Relaxed structures: ScGaAl6N8

Biaxial strain was applied to ScGaAl6N8 in the (100) plane. Positive strain is tensile. Indices refer to the conventional cell of the ordered crystal (C2/m). On the tetragonal axes of the simpler crystal in which Ga and Sc aren't told apart, (100) is of the type {001}. The atoms and the rest of the lattice relaxed, so that the only stress is the imposed one.

ScGaAl6N8 (C2/m), -1.5% biaxial strain in the (100) plane, relaxed in PBEsol (VASP):
{"group": "C2/m", "cell": {"a": 9.279, "b": 4.115, "c": 8.106, "beta": 115.9}, "sites": [["Al", "4i", 0.0003, 0.5, 0.7474], ["Al", "4i", 0.2478, 0.5, 0.6219], ["Al", "4i", 0.2498, 0, 0.8727], ["Ga", "2c", 0, 0, 0.5], ["N", "2b", 0, 0.5, 0], ["N", "2d", 0, 0.5, 0.5], ["N", "4i", 0.0002, 0, 0.742], ["N", "4i", 0.2395, 0.5, 0.8693], ["N", "4i", 0.2414, 0.5, 0.3711], ["Sc", "2a", 0, 0, 0]]}

ScGaAl6N8 (C2/m), -0.75% biaxial strain in the (100) plane, relaxed in PBEsol (VASP):
{"group": "C2/m", "cell": {"a": 9.246, "b": 4.146, "c": 8.168, "beta": 116.21}, "sites": [["Al", "4i", 0.0002, 0.5, 0.7471], ["Al", "4i", 0.248, 0.5, 0.6219], ["Al", "4i", 0.2498, 0, 0.8725], ["Ga", "2c", 0, 0, 0.5], ["N", "2b", 0, 0.5, 0], ["N", "2d", 0, 0.5, 0.5], ["N", "4i", 0.0001, 0, 0.742], ["N", "4i", 0.2392, 0.5, 0.869], ["N", "4i", 0.2417, 0.5, 0.3713], ["Sc", "2a", 0, 0, 0]]}

ScGaAl6N8 (C2/m), +0.75% biaxial strain in the (100) plane, relaxed in PBEsol (VASP):
{"group": "C2/m", "cell": {"a": 9.187, "b": 4.209, "c": 8.292, "beta": 116.81}, "sites": [["Al", "4i", 0.0001, 0.5, 0.2535], ["Al", "4i", 0.2483, 0.5, 0.6219], ["Al", "4i", 0.2499, 0, 0.8723], ["Ga", "2c", 0, 0, 0.5], ["N", "2b", 0, 0.5, 0], ["N", "2d", 0, 0.5, 0.5], ["N", "4i", 0.0001, 0, 0.2579], ["N", "4i", 0.2386, 0.5, 0.8686], ["N", "4i", 0.2423, 0.5, 0.3717], ["Sc", "2a", 0, 0, 0]]}

ScGaAl6N8 (C2/m), +1.5% biaxial strain in the (100) plane, relaxed in PBEsol (VASP):
{"group": "C2/m", "cell": {"a": 9.16, "b": 4.24, "c": 8.353, "beta": 117.1}, "sites": [["Al", "4i", 0.0003, 0.5, 0.2538], ["Al", "4i", 0.2485, 0.5, 0.6219], ["Al", "4i", 0.2499, 0, 0.8722], ["Ga", "2c", 0, 0, 0.5], ["N", "2b", 0, 0.5, 0], ["N", "2d", 0, 0.5, 0.5], ["N", "4i", 0.0002, 0, 0.2578], ["N", "4i", 0.2384, 0.5, 0.8683], ["N", "4i", 0.2426, 0.5, 0.372], ["Sc", "2a", 0, 0, 0]]}

ScGaAl6N8 (C2/m), +1.5% biaxial strain in the (100) plane, other dimensions held, relaxed in PBEsol (VASP):
{"group": "C2/m", "cell": {"a": 9.243, "b": 4.24, "c": 8.353, "beta": 116.85}, "sites": [["Al", "4i", 0.0002, 0.5, 0.7463], ["Al", "4i", 0.2484, 0.5, 0.6216], ["Al", "4i", 0.25, 0.5, 0.1279], ["Ga", "2c", 0, 0, 0.5], ["N", "2b", 0, 0.5, 0], ["N", "2d", 0, 0.5, 0.5], ["N", "4i", 0.0001, 0, 0.7421], ["N", "4i", 0.2387, 0.5, 0.8684], ["N", "4i", 0.2421, 0.5, 0.3717], ["Sc", "2a", 0, 0, 0]]}
